Rb2PdCl3I (Amm2)

The starting structure is a calculated one, made by putting other elements into a structure from the Materials Project or the Crystallography Open Database and relaxing it with the learned potential PET-OMat.

We optimised the atoms and lattice with plane-wave HSE06 in our DFT code, keeping the symmetry. For comparison we relaxed it with r2SCAN (our DFT code) and the machine-learned potential PET-OMat-S.

Computing times, on virtual CPUs of a shared AMD EPYC server
Method | k-points | One run
HSE06 (our DFT code) | 6×3×3 | 72 s on 2 CPUs
HSE06 (VASP) | 4×2×2 | not given
r2SCAN (our DFT code) | 6×3×3 | 44 s on 1 CPU
r2SCAN-L (VASP) | 6×3×3 | not given
r2SCAN+rVV10 (our DFT code) | 6×3×3 | 46 s on 1 CPU
sX-LDA (VASP) | 3×2×2 | not given
PET-OMat-S | n/a | under 1 s on 1 CPU
One run is the wall time to compute the 7-atom cell from scratch, at fixed geometry with those k-points, plus any analysis of its bands, orbitals and charges, which differs between methods. Semilocal runs correct the energies, forces and stresses of HSE06 (VASP) for a coarse k-mesh, and a single run's time leaves them out.

Spin-orbit coupling is left out of the properties listed below, though the crystal holds I. The formation energy's elemental references include the I2 molecule.

The crystal is orthorhombic (Amm2). Its primitive cell in POSCAR format:
Rb2PdCl3I
1.0
4.5115 0 0
0 5.6347 5.018
0 -5.6347 5.018
Cl Rb Pd I
3 2 1 1
Direct
0.5 0.0189 0.0189
0.5 0.4586 0.0479
0.5 0.0479 0.4586
0 0.2254 0.7721
0 0.7721 0.2254
0.5 0.2542 0.2542
0.5 0.5121 0.5121

Rb has 6 Cl at 3.41 to 3.43 and 2 I at 3.82 Å; Pd has 3 Cl at 2.31 to 2.36 and 1 I at 2.59 Å.

Property | HSE06 | r2SCAN | PET-OMat-S
Band gap (eV) | 2.40 | 1.31 | n/a
Formation energy (eV/atom) | −1.471 | −1.537 | −1.440
Volume per atom (Å³) | 36.45 | 35.15 | 37.05
Bulk modulus (GPa) | n/a | n/a | 10
Harmonic-mean electron mass (m_e) | n/a | 0.911 | n/a
Shear modulus (GPa) | n/a | n/a | 5

In HSE06 the gap is direct; the valence edge is mainly I p and Pd d; the conduction edge is mainly Pd d and Cl p.

At 0 K, PBEsol in our DFT code finds no imaginary vibration at the zone centre.